Relaxed structures: MgCdTe2

Films of MgCdTe2 with (110) faces were cut to different thicknesses. Each has the bulk's composition, and bare surfaces. Indices refer to the conventional cell of the ordered crystal (Pmc21). On the hexagonal axes of the simpler crystal in which Mg and Cd aren't told apart, (110) is of the type {10-10}. The in-plane lattice was held at the bulk's, and all atoms relaxed.

MgCdTe2 (Pmc21), relaxed in r2SCAN+D4:
{"group": "Pmc2_1", "cell": {"a": 4.594, "b": 7.919, "c": 7.504}, "sites": [["Cd", "2b", 0.5, 0.3328, 0.4985], ["Mg", "2a", 0, 0.1669, 0.9999], ["Te", "2a", 0, 0.1634, 0.6282], ["Te", "2b", 0.5, 0.3294, 0.1208]]}

The (110) surface of MgCdTe2 (Pmc21), 4.0 Å film, relaxed in HSE06:
8
Lattice="7.5289 0 0 0 9.1997 0 0 0 14.334" pbc="T T F"
Te 1.092 8.07 6.124
Te 1.124 3.443 6.224
Mg 7.368 1.151 6.989
Cd 7.336 5.765 6.997
Mg 3.604 3.47 7.345
Cd 3.572 8.056 7.338
Te 4.888 1.178 8.11
Te 4.856 5.75 8.21

The (110) surface of MgCdTe2 (Pmc21), 4.0 Å film, relaxed in PBEsol:
8
Lattice="7.4739 0 0 0 9.126 0 0 0 14.334" pbc="T T F"
Te 1.099 7.996 6.108
Te 1.102 3.423 6.185
Mg 7.312 1.137 7.008
Cd 7.283 5.723 6.993
Mg 3.576 3.447 7.326
Cd 3.547 7.987 7.341
Te 4.839 1.161 8.149
Te 4.836 5.714 8.226

The (110) surface of MgCdTe2 (Pmc21), 4.0 Å film, relaxed in r2SCAN:
8
Lattice="7.5313 0 0 0 9.1935 0 0 0 14.334" pbc="T T F"
Te 1.091 8.062 6.116
Te 1.122 3.444 6.235
Mg 7.374 1.148 6.993
Cd 7.339 5.766 7.009
Mg 3.609 3.47 7.341
Cd 3.573 8.046 7.325
Te 4.888 1.174 8.099
Te 4.856 5.749 8.218

The (110) surface of MgCdTe2 (Pmc21), 4.0 Å film, relaxed in r2SCAN+D4:
8
Lattice="7.5022 0 0 0 9.1557 0 0 0 14.334" pbc="T T F"
Te 1.088 8.028 6.096
Te 1.121 3.431 6.216
Mg 7.345 1.143 6.99
Cd 7.307 5.742 7.007
Mg 3.594 3.456 7.344
Cd 3.555 8.012 7.327
Te 4.872 1.168 8.118
Te 4.839 5.726 8.238

The (110) surface of MgCdTe2 (Pmc21), 7.9 Å film, relaxed in HSE06:
16
Lattice="7.5289 0 0 0 9.1997 0 0 0 18.2933" pbc="T T F"
Te 0.954 3.43 6.223
Te 0.904 8.079 6.202
Mg 3.443 3.463 7.221
Cd 3.43 8.07 7.195
Mg 0.186 1.16 7.622
Cd 0.21 5.751 7.615
Te 4.848 1.184 7.894
Te 4.807 5.75 7.955
Te 1.043 1.181 10.338
Te 1.083 5.747 10.399
Cd 3.975 1.18 10.678
Mg 3.951 5.771 10.671
Mg 7.207 3.468 11.072
Cd 7.195 8.061 11.098
Te 4.719 3.502 12.071
Te 4.669 8.052 12.091

The (110) surface of MgCdTe2 (Pmc21), 7.9 Å film, relaxed in PBEsol:
16
Lattice="7.4739 0 0 0 9.126 0 0 0 18.2933" pbc="T T F"
Te 0.919 3.412 6.232
Te 0.902 7.991 6.197
Cd 3.386 8.003 7.248
Mg 3.38 3.441 7.3
Mg 0.21 1.133 7.639
Cd 0.226 5.709 7.65
Te 4.822 1.164 7.908
Te 4.8 5.717 7.959
Te 1.063 1.159 10.334
Te 1.085 5.712 10.385
Cd 3.963 1.167 10.643
Mg 3.947 5.743 10.654
Mg 7.117 3.435 10.993
Cd 7.123 7.999 11.045
Te 4.656 3.464 12.061
Te 4.639 8.01 12.096

The (110) surface of MgCdTe2 (Pmc21), 7.9 Å film, relaxed in r2SCAN:
16
Lattice="7.5313 0 0 0 9.1935 0 0 0 18.2933" pbc="T T F"
Te 0.952 3.433 6.226
Te 0.9 8.07 6.206
Mg 3.443 3.465 7.222
Cd 3.417 8.06 7.219
Mg 0.187 1.16 7.627
Cd 0.221 5.749 7.636
Te 4.853 1.182 7.877
Te 4.816 5.747 7.954
Te 1.051 1.18 10.339
Te 1.088 5.744 10.417
Cd 3.987 1.178 10.657
Mg 3.952 5.766 10.667
Mg 7.209 3.462 11.071
Cd 7.183 8.06 11.074
Te 4.717 3.494 12.067
Te 4.665 8.05 12.087

The (110) surface of MgCdTe2 (Pmc21), 7.9 Å film, relaxed in r2SCAN+D4:
16
Lattice="7.5022 0 0 0 9.1557 0 0 0 18.2933" pbc="T T F"
Te 0.945 3.42 6.214
Te 0.894 8.035 6.2
Mg 3.427 3.452 7.224
Cd 3.401 8.027 7.229
Mg 0.189 1.157 7.62
Cd 0.221 5.723 7.639
Te 4.839 1.18 7.884
Te 4.8 5.722 7.969
Te 1.049 1.177 10.325
Te 1.088 5.718 10.41
Cd 3.972 1.175 10.655
Mg 3.94 5.742 10.673
Mg 7.178 3.446 11.069
Cd 7.153 8.028 11.064
Te 4.696 3.479 12.079
Te 4.645 8.019 12.093

The (110) surface of MgCdTe2 (Pmc21), 11.9 Å film, relaxed in HSE06:
24
Lattice="7.5289 0 0 0 9.1997 0 0 0 22.2526" pbc="T T F"
Te 0.889 3.425 6.23
Te 0.834 8.086 6.212
Cd 3.375 8.066 7.148
Mg 3.394 3.465 7.165
Cd 0.17 5.751 7.636
Mg 0.146 1.162 7.66
Te 4.804 1.183 7.831
Te 4.765 5.75 7.891
Te 1.01 1.188 10.363
Te 1.058 5.745 10.389
Cd 3.864 1.178 10.548
Mg 3.867 5.772 10.558
Mg 0.102 3.47 11.695
Cd 0.099 8.064 11.705
Te 4.822 3.497 11.864
Te 4.774 8.054 11.89
Te 1.001 3.492 14.362
Te 1.04 8.059 14.421
Cd 3.934 3.491 14.616
Mg 3.91 8.08 14.592
Cd 7.139 1.176 15.105
Mg 7.159 5.777 15.087
Te 4.599 1.156 16.041
Te 4.653 5.817 16.022

The (110) surface of MgCdTe2 (Pmc21), 11.9 Å film, relaxed in PBEsol:
24
Lattice="7.4739 0 0 0 9.126 0 0 0 22.2526" pbc="T T F"
Te 0.85 3.408 6.247
Te 0.829 8 6.223
Cd 3.325 7.999 7.227
Mg 3.329 3.442 7.254
Mg 0.158 1.14 7.683
Cd 0.175 5.707 7.675
Te 4.773 1.164 7.864
Te 4.752 5.715 7.912
Te 1.026 1.163 10.365
Te 1.051 5.709 10.387
Cd 3.848 1.165 10.546
Mg 3.852 5.736 10.562
Mg 0.115 3.432 11.69
Cd 0.111 8.002 11.707
Te 4.788 3.459 11.866
Te 4.763 8.005 11.888
Te 1.015 3.453 14.34
Te 1.036 8.004 14.389
Cd 3.912 3.461 14.578
Mg 3.895 8.028 14.57
Cd 7.062 1.169 15.026
Mg 7.066 5.726 14.998
Te 4.566 1.168 16.03
Te 4.587 5.76 16.005

The (110) surface of MgCdTe2 (Pmc21), 11.9 Å film, relaxed in r2SCAN:
24
Lattice="7.5313 0 0 0 9.1935 0 0 0 22.2526" pbc="T T F"
Te 0.886 3.425 6.235
Te 0.831 8.079 6.21
Mg 3.394 3.465 7.17
Cd 3.36 8.057 7.175
Cd 0.178 5.75 7.647
Mg 0.141 1.16 7.663
Te 4.807 1.18 7.825
Te 4.774 5.747 7.89
Te 1.012 1.185 10.363
Te 1.064 5.745 10.396
Cd 3.865 1.174 10.54
Mg 3.873 5.769 10.555
Mg 0.107 3.466 11.697
Cd 0.1 8.062 11.713
Te 4.829 3.491 11.857
Te 4.778 8.051 11.89
Te 1.008 3.489 14.363
Te 1.041 8.056 14.428
Cd 3.943 3.486 14.606
Mg 3.907 8.076 14.589
Cd 7.125 1.179 15.077
Mg 7.16 5.771 15.082
Te 4.596 1.157 16.043
Te 4.652 5.811 16.018

The (110) surface of MgCdTe2 (Pmc21), 11.9 Å film, relaxed in r2SCAN+D4:
24
Lattice="7.5022 0 0 0 9.1557 0 0 0 22.2526" pbc="T T F"
Te 0.881 3.411 6.232
Te 0.825 8.045 6.209
Mg 3.378 3.451 7.182
Cd 3.344 8.025 7.191
Mg 0.143 1.155 7.664
Cd 0.177 5.726 7.654
Te 4.793 1.177 7.842
Te 4.758 5.723 7.907
Te 1.007 1.181 10.356
Te 1.061 5.721 10.393
Cd 3.849 1.169 10.548
Mg 3.859 5.746 10.562
Mg 0.108 3.452 11.69
Cd 0.098 8.029 11.705
Te 4.813 3.477 11.86
Te 4.758 8.017 11.896
Te 1.007 3.475 14.346
Te 1.042 8.021 14.41
Cd 3.928 3.472 14.598
Mg 3.894 8.043 14.588
Cd 7.095 1.173 15.061
Mg 7.129 5.746 15.071
Te 4.576 1.153 16.043
Te 4.632 5.787 16.021

The (110) surface of MgCdTe2 (Pmc21), 15.8 Å film, relaxed in HSE06:
32
Lattice="7.5289 0 0 0 9.1997 0 0 0 26.2119" pbc="T T F"
Te 0.856 3.426 6.224
Te 0.801 8.085 6.213
Mg 3.367 3.465 7.137
Cd 3.349 8.065 7.123
Cd 0.15 5.749 7.643
Mg 0.123 1.164 7.661
Te 4.778 1.183 7.797
Te 4.74 5.749 7.86
Te 0.977 1.192 10.366
Te 1.029 5.744 10.396
Cd 3.824 1.175 10.504
Mg 3.833 5.774 10.52
Mg 0.089 3.471 11.723
Cd 0.081 8.066 11.725
Te 4.81 3.493 11.806
Te 4.759 8.056 11.837
Te 0.995 3.497 14.375
Te 1.045 8.059 14.406
Cd 3.845 3.486 14.487
Mg 3.854 8.082 14.488
Cd 0.059 1.178 15.708
Mg 0.068 5.779 15.692
Te 4.741 1.161 15.846
Te 4.794 5.809 15.816
Te 1.014 1.17 18.415
Te 0.976 5.804 18.352
Mg 3.888 1.188 18.551
Cd 3.915 5.804 18.569
Cd 7.113 3.487 19.089
Mg 7.132 8.087 19.075
Te 4.565 3.467 19.999
Te 4.62 8.126 19.988

The (110) surface of MgCdTe2 (Pmc21), 15.8 Å film, relaxed in PBEsol:
32
Lattice="7.4739 0 0 0 9.126 0 0 0 26.2119" pbc="T T F"
Te 0.794 7.999 6.239
Te 0.815 3.408 6.257
Mg 3.302 3.441 7.241
Cd 3.299 7.998 7.219
Mg 0.134 1.141 7.7
Cd 0.154 5.705 7.696
Te 4.746 1.163 7.847
Te 4.726 5.713 7.895
Te 0.988 1.168 10.385
Te 1.021 5.709 10.409
Cd 3.804 1.163 10.521
Mg 3.817 5.737 10.539
Mg 0.093 3.436 11.727
Cd 0.085 8.004 11.736
Te 4.771 3.456 11.823
Te 4.742 8.006 11.85
Te 1.006 3.453 14.362
Te 1.034 8.003 14.389
Cd 3.822 3.456 14.476
Mg 3.83 8.024 14.484
Cd 0.068 1.171 15.691
Mg 0.08 5.723 15.673
Te 4.725 1.166 15.827
Te 4.758 5.751 15.803
Te 0.989 5.747 18.317
Te 1.009 1.171 18.365
Mg 3.871 1.193 18.512
Cd 3.891 5.755 18.516
Cd 7.035 3.462 18.993
Mg 7.039 8.018 18.97
Te 4.531 3.461 19.972
Te 4.552 8.052 19.955

The (110) surface of MgCdTe2 (Pmc21), 15.8 Å film, relaxed in r2SCAN:
32
Lattice="7.5313 0 0 0 9.1935 0 0 0 26.2119" pbc="T T F"
Te 0.853 3.426 6.227
Te 0.797 8.077 6.212
Mg 3.366 3.465 7.143
Cd 3.334 8.056 7.154
Mg 0.117 1.162 7.662
Cd 0.158 5.746 7.655
Te 4.781 1.181 7.793
Te 4.748 5.745 7.86
Te 0.979 1.19 10.364
Te 1.034 5.741 10.404
Cd 3.825 1.172 10.499
Mg 3.839 5.77 10.519
Mg 0.09 3.465 11.726
Cd 0.081 8.064 11.728
Te 4.814 3.488 11.805
Te 4.763 8.052 11.836
Te 0.997 3.493 14.376
Te 1.049 8.057 14.407
Cd 3.847 3.481 14.484
Mg 3.855 8.08 14.486
Cd 0.059 1.179 15.713
Mg 0.073 5.775 15.693
Te 4.744 1.161 15.848
Te 4.8 5.804 15.808
Te 1.015 1.17 18.419
Te 0.983 5.8 18.352
Mg 3.883 1.189 18.549
Cd 3.924 5.798 18.557
Cd 7.1 3.489 19.058
Mg 7.132 8.079 19.069
Te 4.563 3.468 20
Te 4.618 8.119 19.985

The (110) surface of MgCdTe2 (Pmc21), 15.8 Å film, relaxed in r2SCAN+D4:
32
Lattice="7.5022 0 0 0 9.1557 0 0 0 26.2119" pbc="T T F"
Te 0.846 3.413 6.232
Te 0.791 8.042 6.221
Mg 3.35 3.452 7.16
Cd 3.318 8.023 7.178
Mg 0.119 1.158 7.672
Cd 0.158 5.721 7.673
Te 4.766 1.178 7.815
Te 4.733 5.72 7.885
Te 0.974 1.187 10.365
Te 1.032 5.716 10.411
Cd 3.81 1.169 10.512
Mg 3.825 5.745 10.533
Mg 0.089 3.449 11.727
Cd 0.08 8.032 11.727
Te 4.798 3.474 11.816
Te 4.744 8.019 11.845
Te 0.993 3.478 14.366
Te 1.047 8.024 14.395
Cd 3.831 3.465 14.485
Mg 3.841 8.048 14.485
Cd 0.058 1.173 15.7
Mg 0.074 5.752 15.678
Te 4.725 1.155 15.847
Te 4.783 5.781 15.801
Te 0.982 5.777 18.327
Te 1.015 1.163 18.396
Mg 3.87 1.184 18.54
Cd 3.909 5.776 18.539
Cd 7.069 3.474 19.034
Mg 7.101 8.046 19.052
Te 4.542 3.455 19.991
Te 4.597 8.085 19.98
